Computed properties of HfSnSiGeO8 (I-4m2)

HfSnSiGeO8 was derived from HfZrSi2O8 (I-4m2; itself made from HfSiO4 by substitution) by replacing 50% of the Si by Ge in an ordered pattern, then replacing Zr by Sn.

How was it computed?
VASP relaxed the cell in LDA, with PBE PAW potentials (O, Si, Ge_d, Sn_d, Hf_pv), a 520 eV cutoff, Gaussian smearing of 0.1 eV. That geometry also served for the hybrid HSE06@PBE (GPAW). A copy was also relaxed with the machine-learned potential MACE-MPA-0.

Computing times, on virtual CPUs of a shared server
Method | k-points | One run
LDA (VASP) | 8×8×8 | not given
r2SCAN (VASP) | 8×8×8 | not given
HSE06@PBE (GPAW) | 4×4×4 | 5.8 min on 4 CPUs
MACE-MPA-0 | n/a | under 1 s on 1 CPU
One run is the wall time to compute the 12-atom cell from scratch, at fixed geometry with those k-points, plus any analysis of its bands, orbitals and charges, which differs between methods.

Where are the atoms?
The crystal is tetragonal (I-4m2). Its primitive cell in POSCAR format:
HfSnSiGeO8
1.0
-3.257 3.257 3.0732
3.257 -3.257 3.0732
3.257 3.257 -3.0732
O Ge Si Sn Hf
8 1 1 1 1
Direct
0.1358 0.3221 0.8137
0.0496 0.7382 0.6886
0.0496 0.361 0.3114
0.5085 0.3221 0.1863
0.6779 0.4915 0.8137
0.639 0.9504 0.6886
0.2618 0.9504 0.3114
0.6779 0.8642 0.1863
0.25 0.75 0.5
0.5 0.5 0
0 0 0
0.75 0.25 0.5

What is known of its stability?
At 0 K, MACE-MPA-0 finds no imaginary vibration at the zone centre.

What does the calculation predict?
Property | Method and value
Band gap (eV) | LDA gives 2.46, HSE06@PBE gives 4.36
Formation energy (eV/atom) | LDA gives −2.767, MACE-MPA-0 gives −2.503
Volume per atom (Å³) | LDA gives 10.87, MACE-MPA-0 gives 11.42
Bulk modulus (GPa) | MACE-MPA-0 gives 198
Harmonic-mean electron mass (m_e) | LDA gives 0.346

In LDA the gap is direct; the valence edge is mainly O p; the conduction edge is mainly Sn s and O s.